Relaxed structures: CdZnSi

In CdZnSi at 8 GPa, every Si atom was replaced by Ge, Sn or Pb. Each began in the structure of CdZnSi, and the atoms and the lattice relaxed at 8 GPa within its symmetry.

CdZnSi (P-6m2), at 8 GPa, relaxed in PBE (GPAW):
{"group": "P-6m2", "cell": {"a": 4.137, "c": 10.521}, "sites": [["Cd", "1f", "2/3", "1/3", 0.5], ["Cd", "2i", "2/3", "1/3", 0.1673], ["Si", "1c", "1/3", "2/3", 0], ["Si", "2g", 0, 0, 0.3648], ["Zn", "1a", 0, 0, 0], ["Zn", "2h", "1/3", "2/3", 0.3049]]}

CdZnGe (P-6m2), at 8 GPa, relaxed in PBE (GPAW):
{"group": "P-6m2", "cell": {"a": 4.618, "c": 8.565}, "sites": [["Cd", "1f", "2/3", "1/3", 0.5], ["Cd", "2i", "2/3", "1/3", 0.1661], ["Ge", "1c", "1/3", "2/3", 0], ["Ge", "2g", 0, 0, 0.3338], ["Zn", "1a", 0, 0, 0], ["Zn", "2h", "1/3", "2/3", 0.3326]]}

CdZnSn (P-6m2), at 8 GPa, relaxed in PBE (GPAW):
{"group": "P-6m2", "cell": {"a": 4.843, "c": 8.853}, "sites": [["Cd", "1f", "2/3", "1/3", 0.5], ["Cd", "2i", "2/3", "1/3", 0.1658], ["Sn", "1c", "1/3", "2/3", 0], ["Sn", "2g", 0, 0, 0.3166], ["Zn", "1a", 0, 0, 0], ["Zn", "2h", "1/3", "2/3", 0.3526]]}

CdZnPb (P-6m2), at 8 GPa, relaxed in PBE (GPAW):
{"group": "P-6m2", "cell": {"a": 4.95, "c": 8.969}, "sites": [["Cd", "1f", "2/3", "1/3", 0.5], ["Cd", "2i", "2/3", "1/3", 0.1655], ["Pb", "1c", "1/3", "2/3", 0], ["Pb", "2g", 0, 0, 0.3139], ["Zn", "1a", 0, 0, 0], ["Zn", "2h", "1/3", "2/3", 0.3583]]}
